Crystal record: CaLaRh4In2 (P-6m2)

The starting structure is a calculated one from the Open Quantum Materials Database.

The geometry is from r2SCAN (our DFT code, 500 eV cutoff) under symmetry constraints. Single-point runs followed with the hybrid HSE06 (our DFT code). Values from PBEsol (our DFT code) and the machine-learned potential PET-OMAD-S follow a separate relaxation.

Computing times, on virtual CPUs of a shared AMD EPYC server
Method | k-points | One run
r2SCAN (our DFT code) | 9×9×4 | 80 s on 1 CPU
r2SCAN (VASP) | 9×9×4 | not given
PBEsol (our DFT code) | 9×9×4 | 45 s on 1 CPU
r2SCAN+SOC (our DFT code) | 9×9×4 | 89 s on 2 CPUs
HSE06 (our DFT code) | 9×9×4 | 64 s on 8 CPUs
PET-OMAD-S | n/a | under 1 s on 1 CPU
One run is the wall time to compute the 8-atom cell from scratch, at fixed geometry with those k-points, plus any analysis of its bands, orbitals and charges, which differs between methods.

HSE06 tends to make a metal's bands too wide and its moments too large, so a GGA is often nearer to measurement. The density of states is a broadened average over interpolated bands, and can be 20% or more from the value at the Fermi level itself.

data_CaLaRh4In2
_symmetry_space_group_name_H-M 'P-6m2'
_symmetry_Int_Tables_number 187
_cell_length_a 4.55
_cell_length_b 4.55
_cell_length_c 9.108
_cell_angle_alpha 90
_cell_angle_beta 90
_cell_angle_gamma 120
loop_
_atom_site_label
_atom_site_fract_x
_atom_site_fract_y
_atom_site_fract_z
Ca1 0.6667 0.3333 0
Rh1 0.6667 0.3333 0.3309
Rh2 0 0 0.1868
In1 0.3333 0.6667 0.2395
La1 0 0 0.5

Property | r2SCAN | HSE06 | PBEsol | PET-OMAD-S
Formation energy (eV/atom) | −0.532 | n/a | −0.439 | −0.425
Volume per atom (Å³) | 20.42 | n/a | 19.67 | 19.69
Bulk modulus (GPa) | n/a | n/a | 80 | 79
Density of states at E_F (states/eV per atom) | 0.55 | 0.35 | 0.61 | n/a
Shear modulus (GPa) | n/a | n/a | 36 | 25
Debye temperature from elasticity (K) | n/a | n/a | 252 | 213
Highest phonon at Γ (cm⁻¹) | n/a | n/a | 215 | 221

It has no band gap in r2SCAN. It has none in HSE06 either.

At 0 K, PBEsol finds no imaginary vibration at the zone centre, though PET-OMAD-S finds it unstable, with imaginary vibration in a supercell of 64 atoms (down to 41i cm⁻¹).